Triclinic BaSrCd2As4O14 from first principles

This crystal was modelled from BaCdAs2O7 (P-1) by replacing 50% of the Ba by Sr in an ordered pattern.

How was it computed?
The geometry is from PBEsol (VASP, 520 eV cutoff). Single-point runs followed with the hybrid HSE06@PBE (GPAW).

Computing times, on virtual CPUs of a shared server
Method | k-points | One run
PBEsol (VASP) | 4×3×3 | not given
r2SCAN (VASP) | 4×3×3 | not given
HSE06@PBE (GPAW) | 2×2×2 | 3.5 min on 6 CPUs
One run is the wall time to compute the 22-atom cell from scratch, at fixed geometry with those k-points, plus any analysis of its bands, orbitals and charges, which differs between methods.

Where are the atoms?
The crystal is triclinic (P1). Its primitive cell in POSCAR format:
BaSrCd2As4O14
1.0
-5.8294 0.0324 -0.0097
1.0158 -7.1567 -0.033
0.1026 1.4073 7.4956
O As Cd Sr Ba
14 4 2 1 1
Direct
0.9353 0.2265 0.6374
0.0667 0.7797 0.371
0.7757 0.6289 0.9682
0.1855 0.3509 0.0182
0.7845 0.6113 0.6091
0.2085 0.3825 0.3862
0.6074 0.9154 0.8233
0.407 0.0989 0.1722
0.5927 0.8242 0.3881
0.4137 0.1848 0.6206
0.2886 0.5546 0.723
0.7106 0.453 0.2669
0.0889 0.9008 0.8363
0.9058 0.0884 0.1699
0.8183 0.7743 0.8182
0.175 0.2172 0.1779
0.7929 0.6719 0.3926
0.2087 0.332 0.6078
0.319 0.8397 0.6057
0.6835 0.1739 0.401
0.717 0.2698 0.9364
0.3148 0.7216 0.0698

What does the calculation predict?
Property | PBEsol | HSE06@PBE
Band gap (eV) | 2.52 | 4.34
Formation energy (eV/atom) | −1.728 | n/a
Volume per atom (Å³) | 14.19 | n/a

In PBEsol the gap is indirect; the valence edge is mainly O p.

What is known of its stability?
At 0 K, the machine-learned potential MACE-MPA-0 finds no imaginary vibration in a supercell of 44 atoms. Its PBEsol energy of mixing from BaCdAs2O7 and SrCdAs2O7 in the P-1 structure is +4 meV/atom.